Relaxed structures: GeSi2

Films of GeSi2 were cut with (001), (010), (100) or (110) faces. Hydrogen caps every broken bond. Indices refer to the conventional cell of the ordered crystal (C2/m). On the cubic axes of the simpler crystal in which Si and Ge aren't told apart, (001) is of the type {311}, (010) is of the type {110}, (100) is of the type {110} and (110) is of the type {210}. The in-plane lattice was held at the bulk's, and all atoms relaxed.

The (001) surface of GeSi2 (C2/m), 10.0 Å film, hydrogen-capped, relaxed in PBEsol (GPAW):
18
Lattice="3.9077 0 0 -1.9539 6.4618 0 0 0 25.283" pbc="T T F"
H 1.954 2.671 6.729
H 1.954 5.167 7.034
Ge 1.954 3.811 7.796
H 0 0.505 8.288
Si 0 3.51 9.129
Si 0 1.216 9.622
Si 1.954 0.584 10.781
Si 0 4.728 11.132
Ge 1.954 4.149 12.398
Ge 1.954 1.741 12.885
Si 0 1.162 14.151
Si 1.954 5.305 14.502
Si 0 4.673 15.661
Si 0 2.38 16.154
H 0 5.385 16.995
Ge 1.954 2.079 17.487
H 1.954 0.722 18.249
H 1.954 3.218 18.554

The (010) surface of GeSi2 (C2/m), 7.8 Å film, hydrogen-capped, relaxed in PBEsol (GPAW):
36
Lattice="11.695 0 0 -0.0048 5.5096 0 0 0 21.4011" pbc="T T F"
H 6.857 1.574 6.501
H 4.834 3.936 6.501
H 10.688 1.529 6.562
H 2.921 1.601 6.602
H 8.769 3.909 6.602
H 1.002 3.981 6.562
Si 10.716 0.643 7.785
Si 2.896 0.702 7.816
Ge 6.854 0.687 7.789
Ge 4.836 4.823 7.789
Si 8.794 4.808 7.816
Si 0.974 4.866 7.785
Ge 10.693 2.042 9.732
Si 2.942 2.05 9.737
Si 6.824 2.106 9.716
Si 4.866 3.404 9.716
Ge 0.997 3.468 9.732
Si 8.748 3.459 9.737
Si 10.716 0.649 11.685
Si 2.903 0.705 11.664
Ge 6.847 0.713 11.669
Ge 4.843 4.797 11.669
Si 8.787 4.805 11.664
Si 0.974 4.861 11.685
Si 2.949 2.053 13.585
Si 6.824 2.111 13.616
Ge 10.686 2.068 13.612
Ge 1.004 3.441 13.612
Si 4.866 3.398 13.616
Si 8.741 3.457 13.585
H 2.924 1.154 14.799
H 6.852 1.226 14.839
H 4.838 4.283 14.839
H 8.766 4.356 14.799
H 10.684 1.181 14.9
H 1.007 4.329 14.9

The (100) surface of GeSi2 (C2/m), 11.7 Å film, hydrogen-capped, relaxed in PBEsol (GPAW):
16
Lattice="3.9077 0 0 0 5.5096 0 0 0 25.2346" pbc="T T F"
H 1.954 0.184 6.529
H 0 2.569 6.518
Ge 0 3.476 7.794
Si 1.954 4.845 7.778
Si 1.954 0.71 9.678
Si 0 2.043 9.719
Si 0 3.4 11.639
Ge 1.954 4.795 11.615
Ge 1.954 0.704 13.619
Si 0 2.099 13.595
Si 0 3.456 15.516
Si 1.954 4.79 15.557
Ge 0 2.024 17.441
Si 1.954 0.654 17.457
H 0 2.931 18.716
H 1.954 5.315 18.706

The (110) surface of GeSi2 (C2/m), 11.1 Å film, hydrogen-capped, relaxed in PBEsol (GPAW):
26
Lattice="5.5096 0 0 -2.7498 6.1653 0 0 0 25.9019" pbc="T T F"
H 1.874 4.341 6.713
H 2.959 0.047 6.873
H 3.893 3.015 7.228
Ge 0.861 5.046 7.669
H 1.479 1.229 7.772
Si -0.717 3.396 8.379
Si 0.615 1.564 8.964
Si 2.103 5.851 9.551
Si 3.464 4.054 10.197
Ge 2.044 2.199 10.783
Ge 3.454 0.289 11.404
Si -0.702 4.609 12.044
Si 0.654 2.786 12.652
Si 4.855 0.929 13.249
Si -2.048 5.272 13.858
Ge 2.056 3.427 14.498
Ge 3.466 1.517 15.119
Si -0.704 5.827 15.705
Si 0.657 4.03 16.351
Si -0.615 2.152 16.938
Si 0.717 0.32 17.523
H 4.031 2.487 18.13
Ge 1.898 4.835 18.233
H 1.617 0.701 18.674
H 2.551 3.669 19.029
H 0.886 5.54 19.188
